Relaxed structures: CdS

Biaxial strain was applied to CdS in the (001) plane. Positive strain is tensile. The atoms and the rest of the lattice relaxed, so that the only stress is the imposed one.

CdS (F-43m), +1% biaxial strain in the (001) plane, relaxed in PBE (our DFT code):
{"group": "I-4m2", "cell": {"a": 4.233, "c": 5.842}, "sites": [["Cd", "2a", 0, 0, 0], ["S", "2d", 0, 0.5, 0.75]]}

CdS (F-43m), +1% biaxial strain in the (001) plane, relaxed in LDA (SIESTA):
{"group": "I-4m2", "cell": {"a": 4.125, "c": 5.688}, "sites": [["Cd", "2a", 0, 0, 0], ["S", "2d", 0, 0.5, 0.75]]}

CdS (F-43m), +2% biaxial strain in the (001) plane, relaxed in PBE (our DFT code):
{"group": "I-4m2", "cell": {"a": 4.275, "c": 5.756}, "sites": [["Cd", "2a", 0, 0, 0], ["S", "2d", 0, 0.5, 0.75]]}

CdS (F-43m), +2% biaxial strain in the (001) plane, relaxed in LDA (SIESTA):
{"group": "I-4m2", "cell": {"a": 4.166, "c": 5.598}, "sites": [["Cd", "2a", 0, 0, 0], ["S", "2c", 0, 0.5, 0.25]]}

CdS (F-43m), +3% biaxial strain in the (001) plane, relaxed in PBE (our DFT code):
{"group": "I-4m2", "cell": {"a": 4.317, "c": 5.668}, "sites": [["Cd", "2a", 0, 0, 0], ["S", "2d", 0, 0.5, 0.75]]}

CdS (F-43m), +3% biaxial strain in the (001) plane, relaxed in r2SCAN+D4 (our DFT code):
{"group": "I-4m2", "cell": {"a": 4.265, "c": 5.575}, "sites": [["Cd", "2a", 0, 0, 0], ["S", "2d", 0, 0.5, 0.75]]}

CdS (F-43m), +3% biaxial strain in the (001) plane, relaxed in LDA (SIESTA):
{"group": "I-4m2", "cell": {"a": 4.206, "c": 5.505}, "sites": [["Cd", "2a", 0, 0, 0], ["S", "2d", 0, 0.5, 0.75]]}

CdS (F-43m), +3% biaxial strain in the (001) plane, other dimensions held, relaxed in PBE (our DFT code):
{"group": "I-4m2", "cell": {"a": 4.317, "c": 5.927}, "sites": [["Cd", "2a", 0, 0, 0], ["S", "2d", 0, 0.5, 0.75]]}

CdS (F-43m), +3% biaxial strain in the (001) plane, other dimensions held, relaxed in LDA (SIESTA):
{"group": "I-4m2", "cell": {"a": 4.206, "c": 5.775}, "sites": [["Cd", "2a", 0, 0, 0], ["S", "2d", 0, 0.5, 0.75]]}
